Relaxed structures: NaPb26Se27

A second Na atom was put on Pb sites at different distances from the first, in Na-doped PbSe. All runs used one cell of 54 atoms, in which the atoms and the lattice relaxed.

NaPb26Se27 (Fm-3m), relaxed in r2SCAN:
{"group": "Fm-3m", "cell": {"a": 18.466}, "sites": [["Na", "4a", 0, 0, 0], ["Pb", "24e", 0, 0, 0.333], ["Pb", "32f", 0.1661, 0.1661, 0.3339], ["Pb", "48h", 0, 0.1648, 0.1648], ["Se", "4b", 0, 0, 0.5], ["Se", "24e", 0, 0, 0.1665], ["Se", "32f", 0.1669, 0.1669, 0.1669], ["Se", "48i", 0, 0.1673, 0.3327]]}

NaPb26Se27 (Fm-3m), relaxed in PBEsol:
{"group": "Fm-3m", "cell": {"a": 18.243}, "sites": [["Na", "4a", 0, 0, 0], ["Pb", "24e", 0, 0, 0.3332], ["Pb", "32f", 0.1662, 0.1662, 0.3338], ["Pb", "48h", 0, 0.165, 0.165], ["Se", "4b", 0, 0, 0.5], ["Se", "24e", 0, 0, 0.1668], ["Se", "32f", 0.1669, 0.1669, 0.1669], ["Se", "48i", 0, 0.1674, 0.3326]]}

Na2Pb25Se27 (Immm), close pair, relaxed in r2SCAN:
{"group": "Immm", "cell": {"a": 13.0, "b": 13.034, "c": 18.436}, "sites": [["Na", "4e", 0.1645, 0, 0], ["Pb", "2b", 0, 0.5, 0.5], ["Pb", "4h", 0, 0.1676, 0.5], ["Pb", "4j", 0, 0.5, 0.1657], ["Pb", "8l", 0, 0.1633, 0.1631], ["Pb", "8m", 0.1657, 0, 0.3333], ["Pb", "8n", 0.1658, 0.3292, 0], ["Pb", "16o", 0.1683, 0.334, 0.3354], ["Se", "2d", 0, 0.5, 0], ["Se", "4f", 0.1666, 0, 0.5], ["Se", "4g", 0, 0.1674, 0], ["Se", "4j", 0, 0.5, 0.3335], ["Se", "8l", 0, 0.1683, 0.3326], ["Se", "8m", 0.1667, 0, 0.1658], ["Se", "8n", 0.1675, 0.3355, 0.5], ["Se", "16o", 0.1661, 0.3332, 0.167]]}

Na2Pb25Se27 (started in Immm), close pair, relaxed in PBEsol:
{"group": "Imm2", "cell": {"a": 12.883, "b": 18.217, "c": 12.848}, "sites": [["Na", "2a", 0, 0, 0.0022], ["Na", "2a", 0, 0, 0.3312], ["Pb", "2a", 0, 0, 0.6668], ["Pb", "4c", 0.1677, 0.5, 0.1667], ["Pb", "4c", 0.1701, 0.5, 0.5008], ["Pb", "4c", 0.1701, 0.5, 0.8327], ["Pb", "4d", 0, 0.3334, 0.0012], ["Pb", "4d", 0, 0.3334, 0.3324], ["Pb", "4d", 0, 0.3343, 0.6668], ["Pb", "8e", 0.1636, 0.1634, 0.1668], ["Pb", "8e", 0.1661, 0.1648, 0.4987], ["Pb", "8e", 0.1661, 0.1648, 0.835], ["Se", "2b", 0, 0.5, 0.3334], ["Se", "2b", 0, 0.5, 0.6665], ["Se", "2b", 0, 0.5, 0.9998], ["Se", "4c", 0.1645, 0, 0.834], ["Se", "4c", 0.1645, 0, 0.4992], ["Se", "4c", 0.1671, 0, 0.1666], ["Se", "4d", 0, 0.1663, 0.3335], ["Se", "4d", 0, 0.1663, 0.9996], ["Se", "4d", 0, 0.167, 0.6665], ["Se", "8e", 0.1668, 0.3325, 0.8326], ["Se", "8e", 0.1668, 0.3325, 0.5004], ["Se", "8e", 0.1684, 0.3322, 0.1665]]}

Na2Pb25Se27 (I4mm), middle pair, relaxed in r2SCAN:
{"group": "I4mm", "cell": {"a": 13.02, "c": 18.42}, "sites": [["Na", "2a", 0, 0, 0.0015], ["Na", "2a", 0, 0, 0.3318], ["Pb", "2a", 0, 0, 0.6667], ["Pb", "8c", 0.1632, 0.1632, 0.1667], ["Pb", "8c", 0.1658, 0.1658, 0.4984], ["Pb", "8c", 0.1658, 0.1658, 0.8349], ["Pb", "8d", 0, 0.3292, 0.3339], ["Pb", "8d", 0, 0.3292, 0.9994], ["Pb", "8d", 0, 0.3314, 0.6666], ["Se", "2a", 0, 0, 0.1666], ["Se", "2a", 0, 0, 0.498], ["Se", "2a", 0, 0, 0.8353], ["Se", "8c", 0.1665, 0.1665, 0.9999], ["Se", "8c", 0.1665, 0.1665, 0.3334], ["Se", "8c", 0.1677, 0.1677, 0.6666], ["Se", "8d", 0, 0.3337, 0.1667], ["Se", "8d", 0, 0.3343, 0.4999], ["Se", "8d", 0, 0.3343, 0.8335]]}

Na2Pb25Se27 (I4mm), middle pair, relaxed in PBEsol:
{"group": "I4mm", "cell": {"a": 12.869, "c": 18.199}, "sites": [["Na", "2a", 0, 0, 0.0016], ["Na", "2a", 0, 0, 0.3317], ["Pb", "2a", 0, 0, 0.6667], ["Pb", "8c", 0.1636, 0.1636, 0.1666], ["Pb", "8c", 0.1658, 0.1658, 0.8348], ["Pb", "8c", 0.1659, 0.1659, 0.4984], ["Pb", "8d", 0, 0.3294, 0.3338], ["Pb", "8d", 0, 0.3294, 0.9994], ["Pb", "8d", 0, 0.3316, 0.6666], ["Se", "2a", 0, 0, 0.1667], ["Se", "2a", 0, 0, 0.4987], ["Se", "2a", 0, 0, 0.8347], ["Se", "8c", 0.167, 0.167, 0.333], ["Se", "8c", 0.167, 0.167, 0.0004], ["Se", "8c", 0.1679, 0.1679, 0.6667], ["Se", "8d", 0, 0.3342, 0.1667], ["Se", "8d", 0, 0.335, 0.8332], ["Se", "8d", 0, 0.335, 0.5003]]}

Na2Pb25Se27 (R3m), far pair, relaxed in r2SCAN:
{"group": "R3m", "cell": {"a": 13.025, "c": 31.899}, "sites": [["Na", "3a", 0, 0, 0.0004], ["Na", "3a", 0, 0, 0.6663], ["Pb", "3a", 0, 0, 0.3333], ["Pb", "9b", 0.1091, 0.5546, 0.889], ["Pb", "9b", 0.1101, 0.2202, 0.5567], ["Pb", "9b", 0.1106, 0.2212, 0.8899], ["Pb", "9b", 0.2202, 0.1101, 0.11], ["Pb", "9b", 0.2212, 0.1106, 0.7768], ["Pb", "9b", 0.2212, 0.4424, 0.111], ["Pb", "18c", 0, 0.3368, 0.3333], ["Se", "3a", 0, 0, 0.1663], ["Se", "3a", 0, 0, 0.5004], ["Se", "3a", 0, 0, 0.8333], ["Se", "9b", 0.1104, 0.5552, 0.0553], ["Se", "9b", 0.1104, 0.5552, 0.7219], ["Se", "9b", 0.1107, 0.2213, 0.7219], ["Se", "9b", 0.2213, 0.1107, 0.9448], ["Se", "9b", 0.2219, 0.4437, 0.9447], ["Se", "9b", 0.2219, 0.4437, 0.2781], ["Se", "18c", 0, 0.3322, 0.8333]]}

Na2Pb25Se27 (R3m), far pair, relaxed in PBEsol:
{"group": "R3m", "cell": {"a": 12.881, "c": 31.497}, "sites": [["Na", "3a", 0, 0, 0.0004], ["Na", "3a", 0, 0, 0.6662], ["Pb", "3a", 0, 0, "1/3"], ["Pb", "9b", 0.1093, 0.5547, 0.8888], ["Pb", "9b", 0.1102, 0.2204, 0.5567], ["Pb", "9b", 0.1107, 0.2214, 0.8898], ["Pb", "9b", 0.2204, 0.1102, 0.1099], ["Pb", "9b", 0.2213, 0.4426, 0.1112], ["Pb", "9b", 0.2214, 0.1107, 0.7769], ["Pb", "18c", 0, 0.3365, 0.3333], ["Se", "3a", 0, 0, 0.1667], ["Se", "3a", 0, 0, 0.5], ["Se", "3a", 0, 0, 0.8333], ["Se", "9b", 0.1097, 0.5549, 0.7218], ["Se", "9b", 0.1106, 0.2212, 0.7221], ["Se", "9b", 0.1109, 0.5554, 0.0552], ["Se", "9b", 0.2212, 0.1106, 0.9445], ["Se", "9b", 0.2215, 0.4431, 0.2782], ["Se", "9b", 0.2221, 0.4442, 0.9448], ["Se", "18c", 0.0016, 0.335, 0.5]]}
